Relaxed structures: Cu2FeSnS4

In Cu2FeSnS4, one Cu atom in 8 was replaced by Mn, Zn or Cd. All runs used one cell of 32 atoms, in which the atoms and the lattice relaxed.

Cu2FeSnS4 (I-42m), spin-polarized, not the ground state, relaxed in r2SCAN:
{"group": "I-42m", "cell": {"a": 5.446, "c": 10.625}, "sites": [["Cu", "4d", 0, 0.5, 0.25], ["Fe", "2a", 0, 0, 0], ["S", "8i", 0.2391, 0.2391, 0.868], ["Sn", "2b", 0, 0, 0.5]]}

Mn substituting for Cu in Cu2FeSnS4 (I-42m), 1 in 8, spin-polarized, not the ground state, relaxed in r2SCAN:
{"group": "I-4", "cell": {"a": 7.736, "c": 21.44}, "sites": [["Cu", "2b", 0, 0, 0.5], ["Cu", "2c", 0, 0.5, 0.25], ["Cu", "2d", 0, 0.5, 0.75], ["Cu", "4e", 0, 0, 0.2489], ["Cu", "4f", 0, 0.5, 0.0028], ["Fe", "8g", 0.2469, 0.2497, 0.3735], ["Mn", "2a", 0, 0, 0], ["S", "8g", 0.0101, 0.2598, 0.9382], ["S", "8g", 0.0133, 0.7492, 0.1915], ["S", "8g", 0.0146, 0.2485, 0.4411], ["S", "8g", 0.0147, 0.751, 0.6926], ["Sn", "8g", 0.2432, 0.7522, 0.3727]]}

Mn substituting for Cu in Cu2FeSnS4 (I-42m), 1 in 8, spin-polarized, not the ground state, relaxed in PBEsol:
{"group": "I-4", "cell": {"a": 7.647, "c": 21.082}, "sites": [["Cu", "2b", 0, 0, 0.5], ["Cu", "2c", 0, 0.5, 0.25], ["Cu", "2d", 0, 0.5, 0.75], ["Cu", "4e", 0, 0, 0.249], ["Cu", "4f", 0, 0.5, 0.0025], ["Fe", "8g", 0.2475, 0.2502, 0.3741], ["Mn", "2a", 0, 0, 0], ["S", "8g", 0.0172, 0.2586, 0.9394], ["S", "8g", 0.0215, 0.2486, 0.4416], ["S", "8g", 0.0219, 0.7491, 0.1919], ["S", "8g", 0.0244, 0.7509, 0.6931], ["Sn", "8g", 0.2443, 0.7525, 0.3726]]}

Zn substituting for Cu in Cu2FeSnS4 (I-42m), 1 in 8, spin-polarized, not the ground state, relaxed in r2SCAN:
{"group": "I-4", "cell": {"a": 7.725, "c": 21.341}, "sites": [["Cu", "2b", 0, 0, 0.5], ["Cu", "2c", 0, 0.5, 0.25], ["Cu", "2d", 0, 0.5, 0.75], ["Cu", "4e", 0, 0, 0.2505], ["Cu", "4f", 0, 0.5, 0.002], ["Fe", "8g", 0.2482, 0.2498, 0.3741], ["S", "8g", 0.0115, 0.254, 0.9402], ["S", "8g", 0.0134, 0.7494, 0.6914], ["S", "8g", 0.0146, 0.7505, 0.1919], ["S", "8g", 0.0149, 0.249, 0.4413], ["Sn", "8g", 0.2442, 0.7493, 0.3735], ["Zn", "2a", 0, 0, 0]]}

Zn substituting for Cu in Cu2FeSnS4 (I-42m), 1 in 8, spin-polarized, not the ground state, relaxed in PBEsol:
{"group": "I-4", "cell": {"a": 7.641, "c": 21.042}, "sites": [["Cu", "2b", 0, 0, 0.5], ["Cu", "2c", 0, 0.5, 0.25], ["Cu", "2d", 0, 0.5, 0.75], ["Cu", "4e", 0, 0, 0.2502], ["Cu", "4f", 0, 0.5, 0.0021], ["Fe", "8g", 0.2485, 0.2499, 0.3743], ["S", "8g", 0.0179, 0.2556, 0.9401], ["S", "8g", 0.0215, 0.2488, 0.4417], ["S", "8g", 0.0219, 0.7497, 0.6921], ["S", "8g", 0.0226, 0.7502, 0.1923], ["Sn", "8g", 0.2441, 0.7497, 0.373], ["Zn", "2a", 0, 0, 0]]}

Cd substituting for Cu in Cu2FeSnS4 (I-42m), 1 in 8, spin-polarized, not the ground state, relaxed in r2SCAN:
{"group": "I-4", "cell": {"a": 7.76, "c": 21.503}, "sites": [["Cd", "2a", 0, 0, 0], ["Cu", "2b", 0, 0, 0.5], ["Cu", "2c", 0, 0.5, 0.25], ["Cu", "2d", 0, 0.5, 0.75], ["Cu", "4e", 0, 0, 0.2479], ["Cu", "4f", 0, 0.5, 0.0042], ["Fe", "8g", 0.2451, 0.2484, 0.3725], ["S", "8g", 0.0121, 0.27, 0.9355], ["S", "8g", 0.0133, 0.7488, 0.1914], ["S", "8g", 0.0142, 0.248, 0.4408], ["S", "8g", 0.0144, 0.7523, 0.6936], ["Sn", "8g", 0.2426, 0.7532, 0.3719]]}

Cd substituting for Cu in Cu2FeSnS4 (I-42m), 1 in 8, spin-polarized, not the ground state, relaxed in PBEsol:
{"group": "I-4", "cell": {"a": 7.679, "c": 21.167}, "sites": [["Cd", "2a", 0, 0, 0], ["Cu", "2b", 0, 0, 0.5], ["Cu", "2c", 0, 0.5, 0.25], ["Cu", "2d", 0, 0.5, 0.75], ["Cu", "4e", 0, 0, 0.2477], ["Cu", "4f", 0, 0.5, 0.0041], ["Fe", "8g", 0.2446, 0.2478, 0.3728], ["S", "8g", 0.0193, 0.2714, 0.9355], ["S", "8g", 0.0209, 0.2478, 0.4414], ["S", "8g", 0.0224, 0.7486, 0.1919], ["S", "8g", 0.0227, 0.7525, 0.6943], ["Sn", "8g", 0.2426, 0.753, 0.3715]]}
